Relaxed structures: MnAu5

Hydrostatic pressure was applied to MnAu5. The atoms and the lattice relaxed at each pressure.

MnAu5 (P-62m), spin-polarized, relaxed in TM (VASP):
{"group": "P-62m", "cell": {"a": 4.948, "c": 4.72}, "sites": [["Au", "2c", "1/3", "2/3", 0], ["Au", "3g", 0, 0.6726, 0.5], ["Mn", "1a", 0, 0, 0]]}

MnAu5 (P-62m), at 3 GPa, spin-polarized, relaxed in r2SCAN (our DFT code):
{"group": "P-62m", "cell": {"a": 4.967, "c": 4.744}, "sites": [["Au", "2c", "1/3", "2/3", 0], ["Au", "3g", 0, 0.6732, 0.5], ["Mn", "1a", 0, 0, 0]]}

MnAu5 (P-62m), at 3 GPa, spin-polarized, relaxed in PBEsol (our DFT code):
{"group": "P-62m", "cell": {"a": 4.907, "c": 4.693}, "sites": [["Au", "2c", "1/3", "2/3", 0], ["Au", "3g", 0, 0.673, 0.5], ["Mn", "1a", 0, 0, 0]]}

MnAu5 (P-62m), at 3 GPa, spin-polarized, relaxed in TM (VASP):
{"group": "P-62m", "cell": {"a": 4.92, "c": 4.694}, "sites": [["Au", "2c", "1/3", "2/3", 0], ["Au", "3g", 0, 0.6726, 0.5], ["Mn", "1a", 0, 0, 0]]}

MnAu5 (P-62m), at 3 GPa, spin-polarized, relaxed in HSE06 (our DFT code):
{"group": "P-62m", "cell": {"a": 4.997, "c": 4.733}, "sites": [["Au", "2c", "1/3", "2/3", 0], ["Au", "3g", 0, 0.6712, 0.5], ["Mn", "1a", 0, 0, 0]]}

MnAu5 (P-62m), at 6 GPa, spin-polarized, relaxed in r2SCAN (our DFT code):
{"group": "P-62m", "cell": {"a": 4.939, "c": 4.713}, "sites": [["Au", "2c", "1/3", "2/3", 0], ["Au", "3g", 0, 0.6731, 0.5], ["Mn", "1a", 0, 0, 0]]}

MnAu5 (P-62m), at 6 GPa, spin-polarized, relaxed in PBEsol (our DFT code):
{"group": "P-62m", "cell": {"a": 4.88, "c": 4.669}, "sites": [["Au", "2c", "1/3", "2/3", 0], ["Au", "3g", 0, 0.6729, 0.5], ["Mn", "1a", 0, 0, 0]]}

MnAu5 (P-62m), at 6 GPa, spin-polarized, relaxed in TM (VASP):
{"group": "P-62m", "cell": {"a": 4.893, "c": 4.67}, "sites": [["Au", "2c", "1/3", "2/3", 0], ["Au", "3g", 0, 0.6726, 0.5], ["Mn", "1a", 0, 0, 0]]}

MnAu5 (P-62m), at 6 GPa, spin-polarized, relaxed in HSE06 (our DFT code):
{"group": "P-62m", "cell": {"a": 4.965, "c": 4.703}, "sites": [["Au", "2c", "1/3", "2/3", 0], ["Au", "3g", 0, 0.6712, 0.5], ["Mn", "1a", 0, 0, 0]]}

MnAu5 (P-62m), at 9 GPa, spin-polarized, relaxed in r2SCAN (our DFT code):
{"group": "P-62m", "cell": {"a": 4.912, "c": 4.686}, "sites": [["Au", "2c", "1/3", "2/3", 0], ["Au", "3g", 0, 0.673, 0.5], ["Mn", "1a", 0, 0, 0]]}

MnAu5 (P-62m), at 9 GPa, spin-polarized, relaxed in PBEsol (our DFT code):
{"group": "P-62m", "cell": {"a": 4.856, "c": 4.645}, "sites": [["Au", "2c", "1/3", "2/3", 0], ["Au", "3g", 0, 0.6729, 0.5], ["Mn", "1a", 0, 0, 0]]}

MnAu5 (P-62m), at 9 GPa, spin-polarized, relaxed in TM (VASP):
{"group": "P-62m", "cell": {"a": 4.867, "c": 4.648}, "sites": [["Au", "2c", "1/3", "2/3", 0], ["Au", "3g", 0, 0.6725, 0.5], ["Mn", "1a", 0, 0, 0]]}

MnAu5 (P-62m), at 9 GPa, spin-polarized, relaxed in HSE06 (our DFT code):
{"group": "P-62m", "cell": {"a": 4.937, "c": 4.675}, "sites": [["Au", "2c", "1/3", "2/3", 0], ["Au", "3g", 0, 0.6712, 0.5], ["Mn", "1a", 0, 0, 0]]}
